Relaxed structures: CoAl

Films of CoAl with (001) faces were cut to different thicknesses. Each has the bulk's composition, and bare surfaces. The in-plane lattice was held at the bulk's, and all atoms relaxed.

The (001) surface of CoAl (P213), 4.5 Å film, relaxed in PBEsol (Quantum ESPRESSO):
8
Lattice="4.5437 0 0 0 4.5437 0 0 0 16.2374" pbc="T T F"
Al 0.797 1.131 6.55
Al 3.747 3.403 6.551
Co 3.025 1.132 7.356
Co 1.518 3.404 7.356
Co 0.753 1.14 8.882
Co 3.79 3.412 8.882
Al 3.069 1.141 9.687
Al 1.475 3.413 9.687

The (001) surface of CoAl (P213), 6.8 Å film, spin-polarized, relaxed in PBEsol (Quantum ESPRESSO):
12
Lattice="4.5437 0 0 0 4.5437 0 0 0 18.5081" pbc="T T F"
Al 3.845 2.829 6.559
Co 2.929 0.536 6.817
Al 0.69 0.746 7.307
Co 1.619 2.969 7.436
Co 3.896 3.96 8.754
Al 2.966 1.68 8.919
Al 1.578 3.952 9.589
Co 0.648 1.688 9.754
Co 2.925 0.697 11.072
Al 3.853 3.018 11.201
Co 1.615 2.808 11.691
Al 0.699 0.557 11.949

The (001) surface of CoAl (P213), 9.1 Å film, spin-polarized, relaxed in PBEsol (Quantum ESPRESSO):
16
Lattice="4.5437 0 0 0 4.5437 0 0 0 20.7787" pbc="T T F"
Al 3.848 2.797 6.555
Co 2.933 0.5 6.781
Al 0.696 0.717 7.325
Co 1.62 2.952 7.457
Co 3.899 3.909 8.757
Al 2.962 1.61 8.89
Co 0.649 1.63 9.722
Al 1.567 3.852 9.666
Co 2.921 0.642 11.057
Al 3.839 2.964 11.112
Al 0.69 0.662 11.888
Co 1.627 2.906 12.021
Co 3.892 3.863 13.322
Al 2.968 1.555 13.453
Co 0.661 1.772 13.997
Al 1.576 4.018 14.224
